Relaxed structures: InAlSe2

In InAlSe2, one Se atom in 16 (site 2 of 2) was replaced by S, As or Bi. All runs used one cell of 32 atoms, in which the atoms and the lattice relaxed.

InAlSe2 (Cc), relaxed in LDA (CP2K):
{"group": "Cc", "cell": {"a": 9.597, "b": 8.63, "c": 6.382, "beta": 130.41}, "sites": [["Al", "4a", 0.4316, 0.1237, 0.992], ["In", "4a", 0.0065, 0.0667, 0.0051], ["Se", "4a", 0.2054, 0.2901, 0.9274], ["Se", "4a", 0.389, 0.1327, 0.5841]]}

S substituting for Se (site 2 of 2) in InAlSe2 (Cc), 1 in 16, relaxed in PBEsol (our DFT code):
32
Lattice="-9.63 -0.0056 -0.0393 -1.2332 -0.0152 -9.7464 -4.2034 -8.7549 4.8405" pbc="T T T"
Se -11.56 -3.265 -7.801
Al -7.527 -1.079 -7.316
In -3.353 -0.606 -7.301
Se -5.605 -2.508 -6.967
Se -8.918 -1.133 -5.398
Se -4.03 -5.555 -5.328
Al -9.611 -7.698 -4.875
In -10.287 -3.833 -4.941
Al -4.8 -3.327 -4.851
In -5.464 -8.189 -4.785
Se -7.697 -6.259 -4.527
Se -2.891 -1.883 -4.52
Se -10.971 -7.601 -2.932
Se -6.129 -3.253 -2.891
In -12.444 -4.941 -2.475
In -7.625 -0.579 -2.534
Al -6.839 -5.501 -2.406
Al -2.067 -1.07 -2.408
S -5.009 -6.826 -2.065
Se -9.813 -2.555 -2.129
Se -8.197 -5.559 -0.458
Se -3.377 -1.152 -0.428
In -9.681 -8.191 -0.077
Al -4.24 -7.637 -0.083
In -4.853 -3.777 -0.003
Al -8.978 -3.325 -0.01
Se -11.912 -6.263 0.276
Se -7.082 -1.858 0.303
Se -5.465 -7.608 1.962
Al -11.105 -5.479 2.406
In -6.936 -4.989 2.393
Se -9.185 -6.912 2.741

S substituting for Se (site 2 of 2) in InAlSe2 (Cc), 1 in 16, relaxed in r2SCAN (our DFT code):
32
Lattice="-9.6271 -0.0149 0.0736 -1.1192 -0.019 -9.6143 -4.2669 -9.4136 4.8298" pbc="T T T"
Al -7.492 -1.119 -7.198
In -3.066 -0.827 -6.985
Se -5.521 -2.443 -6.761
Se -4.18 -5.847 -5.41
Se -9.029 -1.085 -5.415
Al -9.61 -8.316 -4.753
Al -4.786 -3.626 -4.795
In -9.985 -3.911 -4.639
In -5.222 -8.658 -4.429
Se -2.822 -2.287 -4.394
Se -7.643 -6.98 -4.333
Se -11.123 -8.311 -2.947
Se -6.233 -3.66 -2.939
Al -2.089 -1.125 -2.41
Al -6.861 -5.888 -2.335
In -7.314 -0.857 -2.253
In -12.27 -5.495 -2.113
Se -9.756 -2.493 -1.96
S -4.992 -7.135 -1.926
Se -3.555 -1.102 -0.563
Se -8.351 -5.831 -0.508
Al -4.288 -8.251 -0.063
Al -9.033 -3.607 0.045
In -9.44 -8.61 0.207
In -4.63 -3.89 0.249
Se -7.07 -2.26 0.43
Se -11.907 -7.003 0.464
Se -5.725 -8.319 1.807
Se -10.549 -3.628 1.854
Al -11.189 -5.854 2.459
In -6.738 -5.542 2.606
Se -9.207 -7.168 2.859

S substituting for Se (site 2 of 2) in InAlSe2 (Cc), 1 in 16, relaxed in LDA (CP2K):
32
Lattice="-9.5401 -0.007 -0.0287 -1.2113 -0.0158 -9.6631 -4.1707 -8.6826 4.8038" pbc="T T T"
Se -11.452 -3.241 -7.713
Al -7.464 -1.072 -7.246
In -3.291 -0.613 -7.248
Se -5.548 -2.485 -6.907
Se -3.989 -5.512 -5.263
Se -8.837 -1.126 -5.336
In -10.164 -3.787 -4.908
Al -9.532 -7.633 -4.821
Al -4.764 -3.299 -4.803
In -5.392 -8.113 -4.74
Se -7.625 -6.208 -4.484
Se -2.863 -1.868 -4.483
Se -10.872 -7.537 -2.885
Se -6.069 -3.226 -2.848
In -7.526 -0.598 -2.524
Al -6.789 -5.458 -2.375
In -12.297 -4.906 -2.449
Al -2.058 -1.064 -2.382
Se -9.723 -2.538 -2.106
S -4.962 -6.761 -2.046
Se -8.124 -5.517 -0.433
Se -3.348 -1.143 -0.408
In -9.576 -8.116 -0.076
Al -4.219 -7.572 -0.074
In -4.789 -3.734 -0.008
Al -8.908 -3.298 0.003
Se -11.809 -6.214 0.282
Se -7.023 -1.842 0.303
Se -5.414 -7.546 1.968
Al -11.021 -5.44 2.402
In -6.853 -4.961 2.37
Se -9.106 -6.855 2.722

As substituting for Se (site 2 of 2) in InAlSe2 (Cc), 1 in 16, relaxed in PBEsol (our DFT code):
32
Lattice="-9.7411 0.0631 -0.0728 -1.2811 0.0308 -9.8954 -4.1713 -8.379 4.9329" pbc="T T T"
Se -11.585 -2.905 -7.871
Al -7.596 -1.003 -7.428
In -3.382 -0.389 -7.231
Se -5.645 -2.42 -7.121
Se -4.038 -5.297 -5.441
Se -8.877 -1.104 -5.422
Al -9.656 -7.308 -4.968
In -10.442 -3.662 -4.972
In -5.518 -7.819 -4.897
Al -4.886 -3.087 -4.937
Se -7.79 -5.814 -4.665
Se -2.934 -1.7 -4.561
Se -10.875 -7.177 -2.924
Se -6.169 -2.932 -2.942
In -12.623 -4.872 -2.754
In -7.852 -0.425 -2.554
Al -6.944 -5.18 -2.487
Al -2.08 -1.004 -2.407
As -5.053 -6.69 -2.225
Se -9.981 -2.485 -2.166
Se -8.23 -5.269 -0.462
Se -3.296 -1.15 -0.365
Al -13.945 -7.259 -0.115
In -4.971 -3.691 -0.139
In -9.834 -7.794 -0.011
Al -9.071 -3.065 -0.009
Se -12.025 -5.765 0.247
Se -7.165 -1.602 0.291
Se -5.396 -7.198 2.032
Al -11.166 -5.147 2.404
In -7.025 -4.688 2.38
Se -9.284 -6.646 2.797

As substituting for Se (site 2 of 2) in InAlSe2 (Cc), 1 in 16, relaxed in r2SCAN (our DFT code) (doubtful: it relaxed to a cell whose proportions differ from the given one's by over 8%):
32
Lattice="-9.7199 0.054 -0.0061 -1.2113 0.016 -9.7935 -4.2086 -9.1467 4.9014" pbc="T T T"
Se -11.616 -3.349 -7.801
Al -7.577 -1.101 -7.299
Se -5.559 -2.394 -6.964
In -3.221 -0.569 -6.859
Se -4.207 -5.652 -5.56
Se -8.983 -1.099 -5.409
Al -9.617 -8.02 -4.91
Al -4.884 -3.423 -4.913
In -5.424 -8.402 -4.756
Se -7.757 -6.555 -4.527
In -10.375 -4.023 -4.383
Se -2.868 -2.166 -4.434
Se -6.272 -3.395 -3.012
Se -10.94 -8.046 -2.94
In -12.509 -5.69 -2.879
Al -6.884 -5.647 -2.45
In -7.6 -0.654 -2.459
Al -2.091 -1.048 -2.427
As -4.982 -7.134 -2.151
Se -9.91 -2.438 -2.007
Se -8.306 -5.582 -0.538
Se -3.45 -1.086 -0.508
Al -13.863 -7.974 -0.06
In -4.853 -3.834 0.042
In -9.585 -8.217 0.121
Al -9.066 -3.386 0.059
Se -11.942 -6.504 0.319
Se -7.156 -1.955 0.389
Se -5.618 -8.012 1.818
Al -11.184 -5.572 2.402
In -6.889 -5.28 2.5
Se -9.285 -7.007 2.886

As substituting for Se (site 2 of 2) in InAlSe2 (Cc), 1 in 16, relaxed in LDA (CP2K):
32
Lattice="-9.6616 0.0554 -0.062 -1.2601 0.0348 -9.829 -4.1486 -8.2924 4.9094" pbc="T T T"
Se -11.481 -2.878 -7.791
Al -7.54 -0.994 -7.368
In -3.333 -0.402 -7.209
Se -5.608 -2.413 -7.07
Se -3.987 -5.244 -5.374
Se -8.795 -1.096 -5.364
In -5.456 -7.72 -4.863
Al -9.594 -7.229 -4.918
In -10.338 -3.61 -4.947
Al -4.853 -3.052 -4.896
Se -7.74 -5.741 -4.625
Se -2.921 -1.662 -4.532
Se -10.79 -7.1 -2.879
Se -6.112 -2.905 -2.903
In -12.51 -4.81 -2.703
Al -6.901 -5.135 -2.457
In -7.758 -0.446 -2.548
Al -2.076 -1.001 -2.386
As -5.02 -6.624 -2.2
Se -9.903 -2.473 -2.146
Se -8.161 -5.219 -0.435
Se -3.26 -1.143 -0.343
In -4.916 -3.632 -0.15
In -9.74 -7.696 -0.024
Al -4.195 -7.242 -0.029
Al -9.015 -3.034 0.006
Se -11.948 -5.7 0.264
Se -7.123 -1.577 0.295
Se -5.345 -7.127 2.053
Al -11.094 -5.107 2.41
In -6.952 -4.668 2.352
Se -9.22 -6.597 2.783

Bi substituting for Se (site 2 of 2) in InAlSe2 (Cc), 1 in 16, relaxed in PBEsol (our DFT code):
32
Lattice="-9.842 0.0791 -0.1292 -1.3513 0.0605 -10.0009 -4.1706 -8.3721 4.9839" pbc="T T T"
Se -11.751 -2.824 -7.987
Al -7.693 -0.982 -7.525
In -3.569 -0.408 -7.382
Se -5.769 -2.456 -7.202
Se -4.049 -5.266 -5.464
Se -8.846 -1.134 -5.427
In -5.692 -7.765 -5.234
Al -9.784 -7.259 -5.07
In -10.57 -3.554 -5.144
Al -4.954 -3.067 -5.007
Se -7.944 -5.729 -4.785
Se -3.02 -1.65 -4.61
Se -10.939 -7.158 -2.983
Se -6.215 -2.898 -2.983
In -12.553 -4.719 -2.833
Al -7.145 -5.102 -2.589
In -7.82 -0.433 -2.546
Al -2.152 -1.034 -2.442
Bi -5.052 -6.799 -2.314
Se -10.114 -2.455 -2.213
Se -8.348 -5.188 -0.51
Se -3.354 -1.149 -0.383
In -5.075 -3.755 -0.186
In -9.891 -7.737 -0.057
Al -13.96 -7.308 0.009
Al -9.188 -2.987 -0.038
Se -12.126 -5.72 0.257
Se -7.238 -1.584 0.298
Se -5.51 -7.189 2.07
Al -11.247 -5.109 2.404
In -7.143 -4.638 2.364
Se -9.38 -6.644 2.802

Bi substituting for Se (site 2 of 2) in InAlSe2 (Cc), 1 in 16, relaxed in LDA (CP2K):
32
Lattice="-9.7423 0.0754 -0.1131 -1.3222 0.0635 -9.923 -4.1388 -8.3177 4.9558" pbc="T T T"
Se -11.614 -2.809 -7.894
Al -7.623 -0.975 -7.452
In -3.51 -0.44 -7.331
Se -5.717 -2.449 -7.137
Se -4.001 -5.221 -5.408
Se -8.753 -1.12 -5.358
In -5.578 -7.686 -5.208
In -10.438 -3.525 -5.076
Al -9.691 -7.205 -5.009
Al -4.909 -3.041 -4.954
Se -7.865 -5.681 -4.735
Se -2.988 -1.634 -4.576
Se -10.826 -7.117 -2.93
Se -6.142 -2.887 -2.931
In -12.432 -4.721 -2.802
Al -7.079 -5.074 -2.548
In -7.715 -0.448 -2.53
Al -2.137 -1.027 -2.419
Bi -5.032 -6.766 -2.278
Se -10.004 -2.434 -2.189
Se -8.265 -5.152 -0.478
Se -3.313 -1.135 -0.364
In -4.983 -3.689 -0.181
In -9.769 -7.666 -0.055
Al -13.842 -7.258 0.029
Al -9.111 -2.968 -0.022
Se -12.015 -5.683 0.27
Se -7.17 -1.577 0.302
Se -5.469 -7.142 2.069
In -7.056 -4.627 2.343
Al -11.15 -5.078 2.405
Se -9.297 -6.606 2.792
